Relaxed structures: RhNi

One point defect at a time was put into RhNi: Ni vacancy; Rh vacancy; H interstitial. The perfect cell has 36 atoms. Its lattice was held, and the atoms relaxed.

A neutral Ni vacancy in RhNi (I41/amd), 36-atom cell, relaxed in r2SCAN:
{"group": "I-4m2", "cell": {"a": 10.838, "c": 7.443}, "sites": [["Ni", "2c", 0, 0.5, 0.25], ["Ni", "8g", 0.1671, 0.1671, 0], ["Ni", "8h", 0.1668, 0.3332, 0.75], ["Ni", "8i", 0, 0.1653, 0.2517], ["Ni", "8i", 0, 0.3324, 0.5007], ["Rh", "2a", 0, 0, 0], ["Rh", "2d", 0, 0.5, 0.75], ["Rh", "8g", 0.1649, 0.1649, 0.5], ["Rh", "8h", 0.1668, 0.3332, 0.25], ["Rh", "8i", 0, 0.164, 0.7468], ["Rh", "8i", 0, 0.3327, 0.9989]]}

A neutral Ni vacancy in RhNi (I41/amd), 36-atom cell, relaxed in PBEsol:
{"group": "I-4m2", "cell": {"a": 10.808, "c": 7.392}, "sites": [["Ni", "2c", 0, 0.5, 0.25], ["Ni", "8g", 0.167, 0.167, 0], ["Ni", "8h", 0.1668, 0.3332, 0.75], ["Ni", "8i", 0, 0.1655, 0.2515], ["Ni", "8i", 0, 0.3324, 0.5006], ["Rh", "2a", 0, 0, 0], ["Rh", "2d", 0, 0.5, 0.75], ["Rh", "8g", 0.1649, 0.1649, 0.5], ["Rh", "8h", 0.1668, 0.3332, 0.25], ["Rh", "8i", 0, 0.1638, 0.7467], ["Rh", "8i", 0, 0.3327, 0.9989]]}

A neutral Rh vacancy in RhNi (I41/amd), 36-atom cell, relaxed in r2SCAN:
{"group": "I-4m2", "cell": {"a": 10.838, "c": 7.443}, "sites": [["Ni", "2b", 0, 0, 0.5], ["Ni", "2d", 0, 0.5, 0.75], ["Ni", "8g", 0.1645, 0.1645, 0], ["Ni", "8h", 0.1671, 0.3329, 0.25], ["Ni", "8i", 0, 0.1647, 0.7539], ["Ni", "8i", 0, 0.333, 0.4987], ["Rh", "2c", 0, 0.5, 0.25], ["Rh", "8g", 0.1652, 0.1652, 0.5], ["Rh", "8h", 0.1672, 0.3328, 0.75], ["Rh", "8i", 0, 0.1633, 0.2443], ["Rh", "8i", 0, 0.3312, 0.001]]}

A neutral Rh vacancy in RhNi (I41/amd), 36-atom cell, relaxed in PBEsol:
{"group": "I-4m2", "cell": {"a": 10.808, "c": 7.392}, "sites": [["Ni", "2b", 0, 0, 0.5], ["Ni", "2d", 0, 0.5, 0.75], ["Ni", "8g", 0.1645, 0.1645, 0], ["Ni", "8h", 0.1671, 0.3329, 0.25], ["Ni", "8i", 0, 0.1648, 0.7539], ["Ni", "8i", 0, 0.3328, 0.4987], ["Rh", "2c", 0, 0.5, 0.25], ["Rh", "8g", 0.1655, 0.1655, 0.5], ["Rh", "8h", 0.1673, 0.3327, 0.75], ["Rh", "8i", 0, 0.1634, 0.2449], ["Rh", "8i", 0, 0.3314, 0.0008]]}

A neutral H interstitial in RhNi (I41/amd), 36-atom cell, relaxed in r2SCAN:
{"group": "Imm2", "cell": {"a": 10.838, "b": 10.838, "c": 7.443}, "sites": [["H", "2a", 0, 0, 0.2708], ["Ni", "2a", 0, 0, 0.5048], ["Ni", "2b", 0, 0.5, 0.249], ["Ni", "4c", 0.1665, 0.5, 0], ["Ni", "4c", 0.167, 0, 0.749], ["Ni", "4d", 0, 0.1691, 0.2497], ["Ni", "4d", 0, 0.3332, 0.4994], ["Ni", "8e", 0.1661, 0.3331, 0.7496], ["Ni", "8e", 0.1668, 0.1667, 0.9986], ["Rh", "2a", 0, 0, 0.9951], ["Rh", "2b", 0, 0.5, 0.7493], ["Rh", "4c", 0.166, 0.5, 0.4984], ["Rh", "4c", 0.1705, 0, 0.2494], ["Rh", "4d", 0, 0.1673, 0.7488], ["Rh", "4d", 0, 0.3335, 0.9993], ["Rh", "8e", 0.1665, 0.3332, 0.2496], ["Rh", "8e", 0.1677, 0.1676, 0.5004]]}

A neutral H interstitial in RhNi (I41/amd), 36-atom cell, relaxed in PBEsol:
{"group": "Imm2", "cell": {"a": 10.808, "b": 10.808, "c": 7.392}, "sites": [["H", "2a", 0, 0, 0.2671], ["Ni", "2a", 0, 0, 0.5049], ["Ni", "2b", 0, 0.5, 0.2491], ["Ni", "4c", 0.1664, 0.5, 0.0003], ["Ni", "4c", 0.167, 0, 0.749], ["Ni", "4d", 0, 0.1691, 0.2498], ["Ni", "4d", 0, 0.3333, 0.4995], ["Ni", "8e", 0.1661, 0.333, 0.7497], ["Ni", "8e", 0.1669, 0.1667, 0.9987], ["Rh", "2a", 0, 0, 0.9952], ["Rh", "2b", 0, 0.5, 0.7494], ["Rh", "4c", 0.166, 0.5, 0.4985], ["Rh", "4c", 0.1708, 0, 0.2497], ["Rh", "4d", 0, 0.1674, 0.7489], ["Rh", "4d", 0, 0.3335, 0.9994], ["Rh", "8e", 0.1665, 0.3332, 0.2496], ["Rh", "8e", 0.1676, 0.1676, 0.5005]]}
